Relaxed structures: MoReS4

In MoReS4, every S atom was replaced by Se or Te. Each began in the structure of MoReS4, and the atoms and the lattice relaxed within its symmetry.

MoReS4 (Cm), relaxed in rev-vdW-DF2 (VASP):
{"group": "Cm", "cell": {"a": 12.417, "b": 3.136, "c": 5.498, "beta": 98.61}, "sites": [["Mo", "2a", 0.4998, 0.5, 0.0188], ["Re", "2a", 0.4993, 0, 0.4798], ["S", "2a", 0.1234, 0, 0.709], ["S", "2a", 0.1331, 0.5, 0.2115], ["S", "2a", 0.3663, 0, 0.1208], ["S", "2a", 0.3761, 0.5, 0.6262]]}

MoReSe4 (Cm), relaxed in rev-vdW-DF2 (VASP):
{"group": "Cm", "cell": {"a": 13.238, "b": 3.254, "c": 5.73, "beta": 98.59}, "sites": [["Mo", "2a", 0.4999, 0.5, 0.0251], ["Re", "2a", 0.4992, 0, 0.4728], ["Se", "2a", 0.1221, 0, 0.7101], ["Se", "2a", 0.1357, 0.5, 0.2134], ["Se", "2a", 0.3639, 0, 0.1178], ["Se", "2a", 0.3772, 0.5, 0.6268]]}

MoReSe4 (Cm), held on the lattice of MoReS4, relaxed in rev-vdW-DF2 (VASP):
{"group": "Cm", "cell": {"a": 12.419, "b": 3.137, "c": 5.498, "beta": 98.61}, "sites": [["Mo", "2a", 0.0002, 0, 0.9827], ["Re", "2a", 0.0012, 0.5, 0.519], ["Se", "2a", 0.1361, 0, 0.3765], ["Se", "2a", 0.1451, 0.5, 0.8851], ["Se", "2a", 0.3551, 0, 0.7844], ["Se", "2a", 0.3643, 0.5, 0.2863]]}
